Relaxed structures: Zn2NCl

Biaxial strain was applied to Zn2NCl in the (0001) plane. Positive strain is tensile. Indices refer to the conventional cell of the ordered crystal (R3m). The atoms and the rest of the lattice relaxed, so that the only stress is the imposed one.

Zn2NCl (R3m), -2% biaxial strain in the (0001) plane, relaxed in PBE+D3(BJ) (GPAW):
{"group": "R3m", "cell": {"a": 3.374, "c": 19.493}, "sites": [["Cl", "3a", 0, 0, 0.3776], ["N", "3a", 0, 0, 0.8743], ["Zn", "3a", 0, 0, 0.5273], ["Zn", "3a", 0, 0, 0.9707]]}

Zn2NCl (R3m), -1% biaxial strain in the (0001) plane, relaxed in PBE+D3(BJ) (GPAW):
{"group": "R3m", "cell": {"a": 3.408, "c": 19.394}, "sites": [["Cl", "3a", 0, 0, 0.6226], ["N", "3a", 0, 0, 0.126], ["Zn", "3a", 0, 0, 0.029], ["Zn", "3a", 0, 0, 0.4723]]}

Zn2NCl (R3m), +1% biaxial strain in the (0001) plane, relaxed in PBE+D3(BJ) (GPAW):
{"group": "R3m", "cell": {"a": 3.477, "c": 19.184}, "sites": [["Cl", "3a", 0, 0, 0.3769], ["N", "3a", 0, 0, 0.8734], ["Zn", "3a", 0, 0, 0.5281], ["Zn", "3a", 0, 0, 0.9715]]}

Zn2NCl (R3m), +2% biaxial strain in the (0001) plane, relaxed in PBE+D3(BJ) (GPAW):
{"group": "R3m", "cell": {"a": 3.512, "c": 19.074}, "sites": [["Cl", "3a", 0, 0, 0.6232], ["N", "3a", 0, 0, 0.1269], ["Zn", "3a", 0, 0, 0.0281], ["Zn", "3a", 0, 0, 0.4718]]}

Zn2NCl (R3m), +2% biaxial strain in the (0001) plane, other dimensions held, relaxed in PBE+D3(BJ) (GPAW):
{"group": "R3m", "cell": {"a": 3.512, "c": 19.29}, "sites": [["Cl", "3a", 0, 0, 0.6242], ["N", "3a", 0, 0, 0.1263], ["Zn", "3a", 0, 0, 0.0285], ["Zn", "3a", 0, 0, 0.4711]]}
